Relaxed structures: MgZnPbMnO6

In MgZnPbMnO6, every Mn atom was replaced by Ti, V or Cr. Each began in the structure of MgZnPbMnO6, and the atoms and the lattice relaxed within its symmetry.

MgZnPbMnO6 (R3), spin-polarized, relaxed in r2SCAN (VASP):
{"group": "R3", "cell": {"a": 5.22, "c": 13.801}, "sites": [["Mg", "3a", 0, 0, 0.718], ["Mn", "3a", 0, 0, 0.51], ["O", "9b", 0.028, 0.6893, 0.1109], ["O", "9b", 0.057, 0.3812, 0.2703], ["Pb", "3a", 0, 0, 0.0029], ["Zn", "3a", 0, 0, 0.2182]]}

MgZnPbTiO6 (R3), relaxed in PBEsol (VASP):
{"group": "R3", "cell": {"a": 5.258, "c": 14.032}, "sites": [["Mg", "3a", 0, 0, 0.2855], ["O", "9b", 0.0089, 0.2893, 0.3936], ["O", "9b", 0.0229, 0.6889, 0.5561], ["Pb", "3a", 0, 0, 0.9974], ["Ti", "3a", 0, 0, 0.4985], ["Zn", "3a", 0, 0, 0.7762]]}

MgZnPbVO6 (R3), unstable to distortion according to a learned potential, relaxed in PBEsol (VASP):
{"group": "R3", "cell": {"a": 5.302, "c": 14.048}, "sites": [["Mg", "3a", 0, 0, 0.7129], ["O", "9b", 0.0315, 0.6698, 0.1148], ["O", "9b", 0.0736, 0.3786, 0.2718], ["Pb", "3a", 0, 0, 0.9935], ["V", "3a", 0, 0, 0.5009], ["Zn", "3a", 0, 0, 0.2258]]}

MgZnPbCrO6 (R3), relaxed in PBEsol (VASP):
{"group": "R3", "cell": {"a": 5.422, "c": 14.045}, "sites": [["Cr", "3a", 0, 0, 0.4971], ["Mg", "3a", 0, 0, 0.7054], ["O", "9b", 0.0342, 0.6274, 0.1129], ["O", "9b", 0.079, 0.3815, 0.2679], ["Pb", "3a", 0, 0, 0.9951], ["Zn", "3a", 0, 0, 0.2533]]}

MgZnPbTiO6 (R3), held on the lattice of MgZnPbMnO6, relaxed in r2SCAN (VASP):
{"group": "R3", "cell": {"a": 5.22, "c": 13.802}, "sites": [["Mg", "3a", 0, 0, 0.7147], ["O", "9b", 0.0029, 0.6485, 0.7771], ["O", "9b", 0.0531, 0.3767, 0.2734], ["Pb", "3a", 0, 0, 0.0019], ["Ti", "3a", 0, 0, 0.5018], ["Zn", "3a", 0, 0, 0.2229]]}

MgZnPbTiO6 (R3), held on the lattice of MgZnPbMnO6, relaxed in PBEsol (VASP):
{"group": "R3", "cell": {"a": 5.223, "c": 13.769}, "sites": [["Mg", "3a", 0, 0, 0.7154], ["O", "9b", 0.0029, 0.6471, 0.7774], ["O", "9b", 0.0546, 0.3771, 0.2733], ["Pb", "3a", 0, 0, 0.0014], ["Ti", "3a", 0, 0, 0.5013], ["Zn", "3a", 0, 0, 0.2229]]}
